Relaxed structures: GeSiC3

One point defect at a time was put into GeSiC3: Ge-on-Si antisite; Ge vacancy (site 1 of 2). The perfect cell has 50 atoms. Its lattice was held, and the atoms relaxed.

GeSiC3 (Cm), relaxed in r2SCAN:
{"group": "Cm", "cell": {"a": 5.212, "b": 16.126, "c": 2.809, "beta": 122.62}, "sites": [["C", "4b", 0.0371, 0.3026, 0.0373], ["C", "4b", 0.2609, 0.376, 0.261], ["C", "4b", 0.4589, 0.3799, 0.959], ["Ge", "2a", 0.0832, 0.5, 0.0824], ["Ge", "2a", 0.1218, 0, 0.1214], ["Si", "4b", 0.2656, 0.2017, 0.2657]]}

A neutral Ge-on-Si antisite in GeSiC3 (Cm), 50-atom cell, relaxed in r2SCAN:
50
Lattice="-5.6189 0 4.3897 2.8094 0 8.7793 -4.2141 8.0631 -2.1948" pbc="T T T"
C -2.807 4.875 0.162
Ge -5.583 8.051 0.387
Ge -0.024 0.002 0.494
C -2.817 6.076 1.119
Si -2.817 3.242 1.158
C -5.607 6.059 1.156
C -7.02 6.142 2.024
C -4.203 6.116 2.019
C -1.405 3.115 2.317
C -4.213 3.181 2.36
C -4.215 1.991 3.333
C -1.401 1.986 3.342
Ge -1.406 4.823 3.338
Si -7.025 4.817 3.361
Si -4.221 4.805 3.368
C -5.612 1.946 4.2
C -2.812 1.924 4.208
C 0 1.951 4.211
C -5.628 4.896 4.556
C -2.852 4.862 4.593
Ge -2.821 8.059 4.791
Ge 0.043 0.002 4.897
Ge -2.819 0.001 4.959
Si -5.611 3.252 5.546
C -5.617 6.1 5.52
Si -2.815 3.238 5.565
Si 0.004 3.251 5.565
C -2.82 6.048 5.551
C -7.029 6.199 6.347
C -4.221 6.135 6.419
C -1.407 6.116 6.411
C -4.218 3.192 6.756
C -1.405 3.165 6.751
Ge -4.28 0.008 6.928
Ge -1.35 0.006 6.91
C -4.228 2.007 7.726
C -1.399 1.977 7.728
C 1.409 2.014 7.731
Si -4.207 4.815 7.762
Si -1.402 4.8 7.753
C -2.814 1.92 8.593
C -0.002 1.934 8.598
C -2.799 4.878 8.947
C -5.579 4.88 8.983
Ge -5.631 8.06 9.124
Ge -2.856 0.018 9.329
Ge 0.038 0.004 9.339
Si -2.808 3.251 9.944
C -5.614 6.07 9.935
C -4.211 3.19 11.139

A neutral Ge-on-Si antisite in GeSiC3 (Cm), 50-atom cell, relaxed in PBEsol (doubtful: it relaxed to a cell whose proportions differ from the given one's by over 8%):
50
Lattice="-5.5789 0 4.3987 2.7894 0 8.7974 -4.1842 8.0603 -2.1993" pbc="T T T"
C -2.788 4.882 0.172
Ge -5.565 8.048 0.383
Ge -0.01 0.002 0.508
C -2.794 6.067 1.134
Si -2.798 3.24 1.154
C -5.571 6.052 1.164
C -6.97 6.129 2.016
C -4.175 6.118 2.009
C -1.395 3.101 2.327
C -4.182 3.179 2.375
C -4.183 2.004 3.349
Ge -1.395 4.817 3.34
C -1.394 1.99 3.354
Si -6.976 4.811 3.364
Si -4.191 4.809 3.372
C -5.57 1.942 4.198
C -2.791 1.934 4.203
C -0.002 1.944 4.206
C -5.588 4.894 4.573
C -2.831 4.874 4.61
Ge -2.791 8.056 4.792
Ge -2.798 0.001 4.941
Ge 0.026 0.002 4.915
C -5.579 6.079 5.537
Si -5.57 3.245 5.554
Si -2.796 3.241 5.573
Si 0.003 3.244 5.572
C -2.798 6.046 5.571
C -4.193 6.13 6.415
C -1.395 6.117 6.413
C -6.977 6.184 6.352
C -4.188 3.184 6.781
C -1.396 3.166 6.772
Ge -1.368 0.007 6.948
Ge -4.218 0.008 6.96
C -1.393 1.997 7.749
C -4.193 2.014 7.755
C 1.399 2.014 7.756
Si -4.177 4.815 7.774
Si -1.391 4.804 7.765
C -2.791 1.933 8.601
C -0.004 1.937 8.599
C -5.54 4.88 9.01
C -2.779 4.887 8.974
Ge -5.583 8.057 9.167
Ge -2.808 0.018 9.33
Ge 0.011 0.005 9.335
Si -2.787 3.253 9.961
C -5.574 6.054 9.966
C -4.181 3.174 11.17

A neutral Ge vacancy (site 1 of 2) in GeSiC3 (Cm), 50-atom cell, relaxed in r2SCAN:
49
Lattice="-5.6189 0 4.3897 2.8094 0 8.7793 -4.2141 8.0631 -2.1948" pbc="T T T"
C -2.81 4.907 0.169
Ge -0.167 0 0.377
C -2.82 6.12 1.138
Si -2.796 3.266 1.177
C -5.625 6.079 1.167
C -7.047 6.136 2.014
C -4.216 6.174 2.036
C -4.213 3.188 2.336
C -1.4 3.177 2.366
Ge -1.384 0 2.611
C -4.226 2.022 3.322
Si -4.222 4.818 3.337
Si -1.395 4.832 3.329
C -1.411 1.984 3.362
Si -7.027 4.856 3.364
C -5.672 1.978 4.147
C -2.832 1.927 4.209
C -0.002 1.889 4.231
C -5.618 4.885 4.549
C -2.808 4.852 4.513
Ge -2.825 0 4.986
Ge 0.227 0 5.123
Si -0.008 3.245 5.532
C -5.591 6.095 5.512
Si -2.813 3.207 5.559
Si -5.621 3.252 5.567
C -2.808 5.766 5.668
C -1.458 6.085 6.342
C -4.131 6.089 6.358
C -7.013 6.208 6.395
C -1.404 3.178 6.743
Ge -4.388 0 6.839
C -4.215 3.157 6.754
Ge -1.263 0 6.913
C -4.224 1.943 7.723
C -1.376 1.968 7.707
Si -4.201 4.797 7.762
Si -1.407 4.811 7.762
C 1.406 2.297 7.863
C -2.799 1.855 8.59
C 0.083 1.974 8.553
C -5.618 4.875 8.921
C -2.804 4.886 8.951
Ge 0.092 0 9.271
Ge -2.99 0 9.522
Si -2.8 3.231 9.913
C -5.631 6.041 9.907
C -4.213 3.211 11.098
Ge -1.419 0 11.296

A neutral Ge vacancy (site 1 of 2) in GeSiC3 (Cm), 50-atom cell, relaxed in PBEsol (doubtful: it relaxed to a cell whose proportions differ from the given one's by over 8%):
49
Lattice="-5.5789 0 4.3987 2.7894 0 8.7974 -4.1842 8.0603 -2.1993" pbc="T T T"
C -2.79 4.909 0.178
Ge -0.138 0 0.397
Si -2.779 3.261 1.173
C -5.587 6.069 1.174
C -2.794 6.096 1.157
C -6.995 6.128 2.003
C -4.19 6.166 2.025
C -4.184 3.181 2.351
C -1.391 3.16 2.376
Ge -1.374 0 2.617
C -4.195 2.032 3.34
Si -4.193 4.816 3.34
Si -1.385 4.822 3.332
C -1.403 1.991 3.373
Si -6.978 4.849 3.367
C -5.621 1.968 4.142
C -2.81 1.932 4.202
C -0.006 1.895 4.224
C -2.788 4.857 4.529
C -5.578 4.875 4.566
Ge -2.802 0 4.975
Ge 0.2 0 5.124
Si -0.009 3.244 5.539
C -5.556 6.06 5.536
Si -5.58 3.24 5.573
Si -2.793 3.211 5.567
C -2.787 5.772 5.679
C -1.436 6.092 6.341
C -4.118 6.085 6.356
C -6.961 6.179 6.397
C -4.185 3.151 6.776
C -1.394 3.185 6.765
Ge -4.319 0 6.9
Ge -1.277 0 6.966
C -1.371 2 7.735
C -4.189 1.965 7.755
Si -4.174 4.799 7.771
Si -1.396 4.82 7.772
C 1.397 2.289 7.879
C -2.777 1.881 8.597
C 0.066 1.975 8.555
C -5.578 4.879 8.949
C -2.786 4.9 8.974
Ge 0.068 0 9.269
Ge -2.949 0 9.507
Si -2.779 3.238 9.93
C -5.59 6.029 9.938
C -4.183 3.203 11.127
Ge -1.405 0 11.327
